Computed properties of ZrHf2TaNbN5 (Imm2)

ZrHf2TaNbN5 was modelled from ZrTi2Nb2N5 (Imm2; itself made from TiN by substitution) by replacing Ti by Ru, then replacing Ru by Hf, then replacing 50% of the Nb by Ta in an ordered pattern.

How was it computed?
The DFT code relaxed the cell in PBE, with the DFT code's soft PAW datasets, plane waves to 420 eV, Gaussian smearing of 0.1 eV. A copy was also relaxed with the machine-learned potential PET-MAD-S 1.6.

Computing times, on virtual CPUs of a shared Intel Xeon (Granite Rapids) server
Method | k-points | One run
PBE | 10×10×10 | 2.7 min on 4 CPUs
r2SCAN | 10×10×10 | 4.3 min on 2 CPUs
PET-MAD-S 1.6 | n/a | under 1 s on 1 CPU
One run is the wall time to compute the 10-atom cell from scratch, at fixed geometry with those k-points, plus any analysis of its bands, orbitals and charges, which differs between methods.

A machine-learned potential finds that this structure, once disturbed, distorts and gains at least 13 meV per atom. The density of states is a broadened average over interpolated bands, and can be 20% or more from the value at the Fermi level itself. The k-mesh alone can make changes of about 3% in the density of states, so its trend here is hardly resolved.

Where are the atoms?
The crystal is orthorhombic (Imm2). Its primitive cell in POSCAR format:
ZrHf2TaNbN5
1.0
-3.185 0 0
0 4.5052 0
1.5925 -2.2526 -7.9618
N Hf Zr Ta Nb
5 2 1 1 1
Direct
0.2031 0.7031 0.4061
0.7981 0.2981 0.5962
0.4035 0.9035 0.807
0.9971 0.4971 0.9941
0.5982 0.0982 0.1965
0.1989 0.1989 0.3979
0.8045 0.8045 0.609
0.5974 0.5974 0.1949
0.9997 0.9997 0.9994
0.3994 0.3994 0.7988

What is known of its stability?
At 0 K, PET-MAD-S 1.6 finds it unstable, with imaginary vibration at the zone centre (down to 227i cm⁻¹).

What does the calculation predict?
Formation energy (eV/atom): PBE gives −1.376, PET-MAD-S 1.6 gives −1.598
Volume per atom (Å³): PBE gives 11.42, PET-MAD-S 1.6 gives 11.40
Density of states within 0.4 eV of E_F (states/eV per atom): PBE gives 0.38

It has no band gap in PBE.